Crystal record: Sr2Ag2MgO2Se2 (I4/mmm)

This crystal was modelled from Sr2Ag2NiO2Se2 (I4/mmm) by replacing Ni by Co, then replacing Co by Mg.

The DFT code relaxed the cell in r2SCAN, with the DFT code's soft PAW datasets, plane waves to 500 eV, Gaussian smearing of 0.1 eV. A copy was also relaxed with the hybrid HSE06 and PBEsol.

Computing times, on virtual CPUs of a shared Intel Xeon server
Method | k-points | One run
r2SCAN | 8×8×8 | 4.4 min on 1 CPU
PBEsol | 8×8×8 | 2.7 min on 1 CPU
r2SCAN (second run) | 8×8×8 | 2.3 min on 1 CPU
HSE06 | 8×8×8 | 1.8 min on 12 CPUs
One run is the wall time to compute the 9-atom cell from scratch, at fixed geometry with those k-points, plus any analysis of its bands, orbitals and charges, which differs between methods.

Band gap (eV): r2SCAN gives 1.42, HSE06 gives 1.91, PBEsol gives 0.90
Formation energy (eV/atom): r2SCAN gives −1.873, HSE06 gives −1.770, PBEsol gives −1.711
Volume per atom (Å³): r2SCAN gives 18.48, HSE06 gives 18.52, PBEsol gives 17.88
Bulk modulus (GPa): r2SCAN gives 73, PBEsol gives 74
Harmonic-mean electron mass (m_e): r2SCAN gives 0.225, PBEsol gives 0.166
Harmonic-mean hole mass (m_e): r2SCAN gives 0.51, PBEsol gives 0.39

In r2SCAN the gap is direct.

At 0 K, PBEsol finds no imaginary vibration at the zone centre.

The crystal is tetragonal (I4/mmm). Its primitive cell in JSON:
{"lattice_angstrom": [[0.0, -4.122, 0.0], [-4.122, 0.0, 0.0], [2.061, -2.061, -9.7861]], "species": ["O", "O", "Mg", "Se", "Se", "Sr", "Sr", "Ag", "Ag"], "fractional": [[0.5, 0.0, 0.0], [0.0, 0.5, 0.0], [0.0, 0.0, 0.0], [0.1555, 0.8445, 0.689], [0.8445, 0.1555, 0.311], [0.4182, 0.5818, 0.1635], [0.5818, 0.4182, 0.8365], [0.75, 0.75, 0.5], [0.25, 0.25, 0.5]]}